Relaxed structures: Hg3STe2

Films of Hg3STe2 with (010) faces were cut to different thicknesses. Each has the bulk's composition, and bare surfaces. Indices refer to the conventional cell of the ordered crystal (Cmc21). The in-plane lattice was held at the bulk's, and all atoms relaxed.

Hg3STe2 (Cmc21), relaxed in r2SCAN+D3(BJ):
{"group": "Cmc2_1", "cell": {"a": 13.406, "b": 7.687, "c": 7.331}, "sites": [["Hg", "4a", 0, 0.15, 0.9951], ["Hg", "8b", 0.1552, 0.3211, 0.5388], ["S", "4a", 0, 0.1556, 0.6466], ["Te", "8b", 0.1628, 0.3287, 0.1523]]}

The (010) surface of Hg3STe2 (Cmc21), 3.8 Å film, relaxed in r2SCAN:
12
Lattice="7.3684 0 0 0 13.4885 0 0 0 14.5448" pbc="T T F"
Te 1.281 4.458 6.158
Te 1.281 9.031 6.158
S 1.276 0 6.632
Hg 7.255 6.744 6.954
Hg 0.067 2.147 7.153
Hg 0.067 11.342 7.153
Hg 3.751 4.597 7.392
Hg 3.751 8.891 7.392
Hg 3.571 0 7.591
S 4.96 6.744 7.912
Te 4.965 2.286 8.387
Te 4.965 11.202 8.387

The (010) surface of Hg3STe2 (Cmc21), 3.8 Å film, relaxed in PBEsol:
12
Lattice="7.2888 0 0 0 13.3555 0 0 0 14.5448" pbc="T T F"
Te 1.269 4.412 6.152
Te 1.269 8.943 6.152
S 1.266 0 6.621
Hg 7.173 6.678 6.941
Hg 0.065 2.123 7.146
Hg 0.065 11.233 7.146
Hg 3.709 4.555 7.399
Hg 3.709 8.8 7.399
Hg 3.529 0 7.604
S 4.91 6.678 7.923
Te 4.913 2.265 8.393
Te 4.913 11.09 8.393

The (010) surface of Hg3STe2 (Cmc21), 3.8 Å film, relaxed in r2SCAN+D3(BJ):
12
Lattice="7.3308 0 0 0 13.4041 0 0 0 14.5448" pbc="T T F"
Te 1.278 4.424 6.124
Te 1.278 8.98 6.124
S 1.276 0 6.619
Hg 7.218 6.702 6.936
Hg 0.06 2.135 7.156
Hg 0.06 11.269 7.156
Hg 3.725 4.567 7.389
Hg 3.725 8.837 7.389
Hg 3.552 0 7.609
S 4.941 6.702 7.926
Te 4.944 2.278 8.421
Te 4.944 11.126 8.421

The (010) surface of Hg3STe2 (Cmc21), 7.7 Å film, relaxed in r2SCAN:
24
Lattice="7.3684 0 0 0 13.4885 0 0 0 18.3829" pbc="T T F"
Te 1.051 4.458 6.33
Te 1.051 9.031 6.33
S 1.062 0 6.608
Hg 3.427 0 7.222
Hg 3.555 4.732 7.357
Hg 3.555 8.757 7.357
Hg 0.244 6.744 7.718
Te 4.943 2.28 7.766
Te 4.943 11.208 7.766
Hg 0.573 2.153 7.889
Hg 0.573 11.335 7.889
S 4.847 6.744 8.133
S 1.163 6.744 10.25
Hg 4.257 2.153 10.494
Hg 4.257 11.335 10.494
Te 1.259 2.28 10.616
Te 1.259 11.208 10.616
Hg 3.928 6.744 10.665
Hg 7.239 4.732 11.026
Hg 7.239 8.757 11.026
Hg 7.111 0 11.161
S 4.746 0 11.775
Te 4.735 4.458 12.053
Te 4.735 9.031 12.053

The (010) surface of Hg3STe2 (Cmc21), 7.7 Å film, relaxed in PBEsol:
24
Lattice="7.2888 0 0 0 13.3555 0 0 0 18.3829" pbc="T T F"
Te 1.029 4.44 6.356
Te 1.029 8.916 6.356
S 1.052 0 6.585
Hg 3.39 0 7.235
Hg 3.532 4.656 7.362
Hg 3.532 8.7 7.362
Te 4.897 2.247 7.818
Hg 0.239 6.678 7.804
Te 4.897 11.108 7.818
Hg 0.551 2.13 7.854
Hg 0.551 11.225 7.854
S 4.801 6.678 8.107
S 1.156 6.678 10.276
Hg 4.195 2.13 10.529
Hg 4.195 11.225 10.529
Te 1.253 2.247 10.565
Hg 3.883 6.678 10.579
Te 1.253 11.108 10.565
Hg 7.176 4.656 11.021
Hg 7.176 8.7 11.021
Hg 7.035 0 11.148
S 4.697 0 11.798
Te 4.674 4.44 12.027
Te 4.674 8.916 12.027

The (010) surface of Hg3STe2 (Cmc21), 7.7 Å film, relaxed in r2SCAN+D3(BJ):
24
Lattice="7.3308 0 0 0 13.4041 0 0 0 18.3829" pbc="T T F"
Te 1.045 4.421 6.323
Te 1.045 8.983 6.323
S 1.05 0 6.609
Hg 3.41 0 7.224
Hg 3.532 4.711 7.368
Hg 3.532 8.693 7.368
Hg 0.21 6.702 7.69
Te 4.93 2.27 7.761
Te 4.93 11.134 7.761
Hg 0.579 2.139 7.911
Hg 0.579 11.265 7.911
S 4.829 6.702 8.165
S 1.164 6.702 10.218
Hg 4.244 2.139 10.472
Hg 4.244 11.265 10.472
Te 1.264 2.27 10.622
Te 1.264 11.134 10.622
Hg 3.876 6.702 10.693
Hg 7.198 4.711 11.015
Hg 7.198 8.693 11.015
Hg 7.075 0 11.159
S 4.715 0 11.774
Te 4.71 4.421 12.06
Te 4.71 8.983 12.06

The (010) surface of Hg3STe2 (Cmc21), 11.5 Å film, relaxed in r2SCAN:
36
Lattice="7.3684 0 0 0 13.4885 0 0 0 22.221" pbc="T T F"
Te 1.038 4.541 6.321
Te 1.038 8.947 6.321
S 1.063 0 6.429
Hg 3.391 0 7.171
Hg 3.563 4.677 7.338
Hg 3.563 8.812 7.338
Hg 0.492 2.149 7.659
Hg 0.492 11.34 7.659
Te 4.904 2.241 7.87
Hg 0.216 6.744 7.878
Te 4.904 11.248 7.87
S 4.838 6.744 8.05
S 1.131 6.744 10.347
Te 1.168 2.224 10.429
Te 1.168 11.265 10.429
Hg 3.723 6.744 10.478
Hg 4.02 2.088 10.586
Hg 4.02 11.401 10.586
Hg 0.336 4.656 11.635
Hg 0.336 8.832 11.635
Hg 0.039 0 11.743
Te 4.852 4.52 11.792
Te 4.852 8.968 11.792
S 4.815 0 11.874
S 1.154 0 14.171
Hg 3.901 0 14.343
Te 1.22 4.503 14.351
Te 1.22 8.985 14.351
Hg 4.176 4.595 14.562
Hg 4.176 8.893 14.562
Hg 7.247 2.068 14.883
Hg 7.247 11.421 14.883
Hg 7.076 6.744 15.05
S 4.748 6.744 15.792
Te 4.722 2.203 15.9
Te 4.722 11.286 15.9

The (010) surface of Hg3STe2 (Cmc21), 11.5 Å film, relaxed in PBEsol:
36
Lattice="7.2888 0 0 0 13.3555 0 0 0 22.221" pbc="T T F"
S 1.061 0 6.441
Te 1.027 4.504 6.362
Te 1.027 8.851 6.362
Hg 3.364 0 7.211
Hg 3.538 4.614 7.369
Hg 3.538 8.741 7.369
Hg 0.478 2.119 7.67
Hg 0.478 11.236 7.67
Te 4.863 2.216 7.93
Hg 0.205 6.678 7.922
Te 4.863 11.14 7.93
S 4.794 6.678 8.067
S 1.116 6.678 10.349
Te 1.144 2.192 10.421
Te 1.144 11.164 10.421
Hg 3.686 6.678 10.451
Hg 3.962 2.075 10.62
Hg 3.962 11.28 10.62
Hg 0.317 4.603 11.601
Hg 0.317 8.753 11.601
Hg 0.042 0 11.77
Te 4.788 4.486 11.8
Te 4.788 8.87 11.8
S 4.76 0 11.872
S 1.15 0 14.154
Hg 3.849 0 14.299
Te 1.219 4.462 14.291
Te 1.219 8.893 14.291
Hg 4.123 4.558 14.551
Hg 4.123 8.797 14.551
Hg 7.183 2.063 14.852
Hg 7.183 11.292 14.852
Hg 7.009 6.678 15.01
S 4.706 6.678 15.78
Te 4.672 2.174 15.859
Te 4.672 11.182 15.859

The (010) surface of Hg3STe2 (Cmc21), 11.5 Å film, relaxed in r2SCAN+D3(BJ):
36
Lattice="7.3308 0 0 0 13.4041 0 0 0 22.221" pbc="T T F"
Te 1.032 4.515 6.321
Te 1.032 8.889 6.321
S 1.058 0 6.422
Hg 3.374 0 7.189
Hg 3.542 4.643 7.36
Hg 3.542 8.761 7.36
Hg 0.497 2.135 7.67
Hg 0.497 11.269 7.67
Te 4.888 2.226 7.898
Hg 0.2 6.702 7.884
Te 4.888 11.178 7.898
S 4.818 6.702 8.076
S 1.123 6.702 10.335
Te 1.162 2.21 10.426
Te 1.162 11.194 10.426
Hg 3.697 6.702 10.488
Hg 3.997 2.071 10.597
Hg 3.997 11.333 10.597
Hg 0.331 4.631 11.624
Hg 0.331 8.773 11.624
Hg 0.031 0 11.733
Te 4.827 4.492 11.795
Te 4.827 8.912 11.795
S 4.789 0 11.886
S 1.152 0 14.145
Hg 3.866 0 14.337
Te 1.223 4.476 14.323
Te 1.223 8.928 14.323
Hg 4.162 4.567 14.551
Hg 4.162 8.837 14.551
Hg 7.207 2.059 14.861
Hg 7.207 11.345 14.861
Hg 7.039 6.702 15.033
S 4.723 6.702 15.799
Te 4.698 2.187 15.9
Te 4.698 11.217 15.9
